Computed properties of Li3MoS3F3 (R3)

This crystal was modelled from Li3MoO3F3 (R3) by replacing O by S.

Method
Our DFT code relaxed the cell in HSE06, with our DFT code's soft PAW datasets, plane waves to 420 eV, Gaussian smearing of 0.1 eV. That geometry also served for RPA@r2SCAN (VASP). A copy was also relaxed with r2SCAN (our DFT code).

Computing times, on virtual CPUs of a shared AMD EPYC server
Method | k-points | One run
HSE06 (our DFT code) | 7×7×7 | 85 s on 6 CPUs
HSE06 (VASP) | 3×3×3 | not given
r2SCAN (our DFT code) | 7×7×7 | 1.8 min on 1 CPU
DD-PBE0 (VASP) | 4×4×4 | not given
RPA@r2SCAN (VASP) | n/a | not given
PBEsol+DMFT (w2dynamics) | 8×8×8 | not given
One run is the wall time to compute the 10-atom cell from scratch, at fixed geometry with those k-points, plus any analysis of its bands, orbitals and charges, which differs between methods. One run of DD-PBE0 (VASP) leaves out the run for its permittivity. Semilocal runs correct the energies, forces and stresses of HSE06 (VASP) for a coarse k-mesh, and a single run's time leaves them out. The RPA's time for a cell covers about twenty starts of its program, on the primitive cell and several k-meshes, which count as one run. DMFT's k-points and times are for primitive cells, which can have fewer atoms, and one run covers its bands and all the iterations of its loop.

An atom moved by 1.4 Å as the cell relaxed, so its bonds may not be those that it was built with. A machine-learned potential finds that this structure, once disturbed, distorts and gains at least 9 meV per atom. The formation energy's elemental references include the S8 molecule. The RPA's numerical error is about 5 meV per atom in a crystal with a clear gap and 15 in one without, or at times three times that, so it doesn't resolve smaller differences.

Structure
The crystal is trigonal (R3). Its primitive cell in extended XYZ format, in Å:
10
Lattice="2.7838 1.6072 5.7376 -2.7838 1.6072 5.7376 0 -3.2144 5.7376" pbc="T T T"
Li 0 0 0.644
Li 0 0 12.158
Li 0 0 7.954
S -0.87 1.624 9.858
S 1.841 -0.059 9.858
S -0.972 -1.565 9.858
F 0.78 -1.349 6.735
F -1.559 -0.001 6.735
F 0.779 1.35 6.735
Mo 0 0 5.071

Properties
Method | Band gap (eV) | Formation energy (eV/atom) | Volume per atom (Å³) | Harmonic-mean electron mass (m_e)
HSE06 | 1.26 | −1.746 | 15.40 | n/a
r2SCAN | 0.74 | −1.871 | 15.26 | 1.008
RPA@r2SCAN | n/a | −1.813 | n/a | n/a

In HSE06 the gap is indirect; the valence edge is mainly S p. The machine-learned potential MACE-MPA-0 has no result, as its cell changes shape by over a third as it relaxes. Dynamical mean-field theory (PBEsol+DMFT in w2dynamics; U = 3.7 eV and J = 0.53 eV on Mo d; a static U of 12 eV on F p and 3 eV on S p) describes the paramagnet at 600 K. Such results depend on U and J, and a gap is typically 0.6 eV off. The paramagnet is an insulator, whose states are 6% Mo d just below the gap and 57% just above. It has a gap of about 0.6 eV and no large unscreened d moment.

Stability
At 0 K, PBEsol in our DFT code finds it unstable against strain.